Relaxed structures: CoNiSi4

A uniaxial stress strained CoNiSi4 along [100]. Positive strain is tensile. Indices refer to the conventional cell of the ordered crystal (P4/mmm). On the cubic axes of the simpler crystal in which Co and Ni aren't told apart, [100] is of the type <110>. The atoms and the rest of the lattice relaxed, so that the only stress is the imposed one.

CoNiSi4 (P4/mmm), +0.75% uniaxial strain along [100], relaxed in PBE (VASP):
{"group": "Pmmm", "cell": {"a": 3.815, "b": 3.841, "c": 5.34}, "sites": [["Co", "1h", 0.5, 0.5, 0.5], ["Ni", "1a", 0, 0, 0], ["Si", "2r", 0, 0.5, 0.2533], ["Si", "2s", 0.5, 0, 0.2547]]}

CoNiSi4 (P4/mmm), +1.5% uniaxial strain along [100], relaxed in PBE (VASP):
{"group": "Pmmm", "cell": {"a": 3.815, "b": 3.869, "c": 5.318}, "sites": [["Co", "1h", 0.5, 0.5, 0.5], ["Ni", "1a", 0, 0, 0], ["Si", "2r", 0, 0.5, 0.2524], ["Si", "2s", 0.5, 0, 0.2553]]}

CoNiSi4 (P4/mmm), +1.5% uniaxial strain along [100], other dimensions held, relaxed in PBE (VASP):
{"group": "Pmmm", "cell": {"a": 3.812, "b": 3.869, "c": 5.365}, "sites": [["Co", "1h", 0.5, 0.5, 0.5], ["Ni", "1a", 0, 0, 0], ["Si", "2r", 0, 0.5, 0.2525], ["Si", "2s", 0.5, 0, 0.2557]]}
